Relaxed structures: PdAuCuIn

In PdAuCuIn, a fraction x of the In atoms was replaced by Sn. Every composition used one cell of 12 atoms with 3 of these sites, and the atoms and the lattice relaxed.

PdAuCuIn (P-1), relaxed in PBEsol (our DFT code):
{"group": "P-1", "cell": {"a": 3.803, "b": 3.984, "c": 4.139, "alpha": 90.36, "beta": 90.01, "gamma": 90.13}, "sites": [["Au", "1f", 0.5, 0, 0.5], ["Cu", "1g", 0, 0.5, 0.5], ["In", "1e", 0.5, 0.5, 0], ["Pd", "1a", 0, 0, 0]]}

PdAuCuIn (P-1), relaxed in SG4 (VASP):
{"group": "P-1", "cell": {"a": 3.807, "b": 3.986, "c": 4.129, "alpha": 90.33, "beta": 90.0, "gamma": 90.12}, "sites": [["Au", "1f", 0.5, 0, 0.5], ["Cu", "1g", 0, 0.5, 0.5], ["In", "1e", 0.5, 0.5, 0], ["Pd", "1a", 0, 0, 0]]}

Pd3Au3Cu3In2Sn (P-1), relaxed in SG4 (VASP):
{"group": "P-1", "cell": {"a": 5.524, "b": 5.627, "c": 6.893, "alpha": 86.44, "beta": 88.07, "gamma": 61.99}, "sites": [["Au", "1d", 0.5, 0, 0], ["Au", "2i", 0.1683, 0.6666, 0.3353], ["Cu", "1a", 0, 0, 0], ["Cu", "2i", 0.3326, 0.3348, 0.6676], ["In", "2i", 0.3352, 0.8362, 0.6644], ["Pd", "1e", 0.5, 0.5, 0], ["Pd", "2i", 0.1622, 0.1694, 0.3305], ["Sn", "1c", 0, 0.5, 0]]}

Pd3Au3Cu3In2Sn (P-1), relaxed in r2SCAN (our DFT code):
{"group": "P-1", "cell": {"a": 5.533, "b": 5.707, "c": 6.951, "alpha": 86.3, "beta": 88.84, "gamma": 61.89}, "sites": [["Au", "1d", 0.5, 0, 0], ["Au", "2i", 0.1692, 0.6658, 0.336], ["Cu", "1a", 0, 0, 0], ["Cu", "2i", 0.3322, 0.335, 0.6677], ["In", "2i", 0.3357, 0.8372, 0.6638], ["Pd", "1e", 0.5, 0.5, 0], ["Pd", "2i", 0.161, 0.1693, 0.3298], ["Sn", "1c", 0, 0.5, 0]]}

Pd3Au3Cu3In2Sn (P-1), relaxed in HSE06 (our DFT code):
{"group": "P-1", "cell": {"a": 5.525, "b": 5.723, "c": 6.981, "alpha": 85.4, "beta": 88.44, "gamma": 62.42}, "sites": [["Au", "1d", 0.5, 0, 0], ["Au", "2i", 0.1682, 0.6666, 0.3357], ["Cu", "1a", 0, 0, 0], ["Cu", "2i", 0.332, 0.335, 0.668], ["In", "2i", 0.3359, 0.8367, 0.6629], ["Pd", "1e", 0.5, 0.5, 0], ["Pd", "2i", 0.1609, 0.1702, 0.3288], ["Sn", "1c", 0, 0.5, 0]]}

Pd3Au3Cu3InSn2 (P-1), relaxed in r2SCAN (our DFT code):
{"group": "P-1", "cell": {"a": 5.551, "b": 5.739, "c": 6.966, "alpha": 86.41, "beta": 89.48, "gamma": 61.34}, "sites": [["Au", "1c", 0, 0.5, 0], ["Au", "2i", 0.3369, 0.8298, 0.6701], ["Cu", "1e", 0.5, 0.5, 0], ["Cu", "2i", 0.1675, 0.1662, 0.3343], ["In", "1d", 0.5, 0, 0], ["Pd", "1a", 0, 0, 0], ["Pd", "2i", 0.3216, 0.3361, 0.6612], ["Sn", "2i", 0.1716, 0.6718, 0.3302]]}

Pd3Au3Cu3InSn2 (P-1), relaxed in HSE06 (our DFT code):
{"group": "P-1", "cell": {"a": 5.523, "b": 5.788, "c": 6.994, "alpha": 85.58, "beta": 89.38, "gamma": 61.55}, "sites": [["Au", "1c", 0, 0.5, 0], ["Au", "2i", 0.334, 0.8296, 0.6698], ["Cu", "1e", 0.5, 0.5, 0], ["Cu", "2i", 0.1693, 0.1659, 0.3345], ["In", "1d", 0.5, 0, 0], ["Pd", "1a", 0, 0, 0], ["Pd", "2i", 0.3194, 0.3357, 0.659], ["Sn", "2i", 0.174, 0.6714, 0.3288]]}

PdAuCuSn (P-1), relaxed in PBEsol (our DFT code):
{"group": "P-1", "cell": {"a": 3.886, "b": 3.931, "c": 4.176, "alpha": 90.02, "beta": 90.28, "gamma": 90.15}, "sites": [["Au", "1f", 0.5, 0, 0.5], ["Cu", "1g", 0, 0.5, 0.5], ["Pd", "1a", 0, 0, 0], ["Sn", "1e", 0.5, 0.5, 0]]}
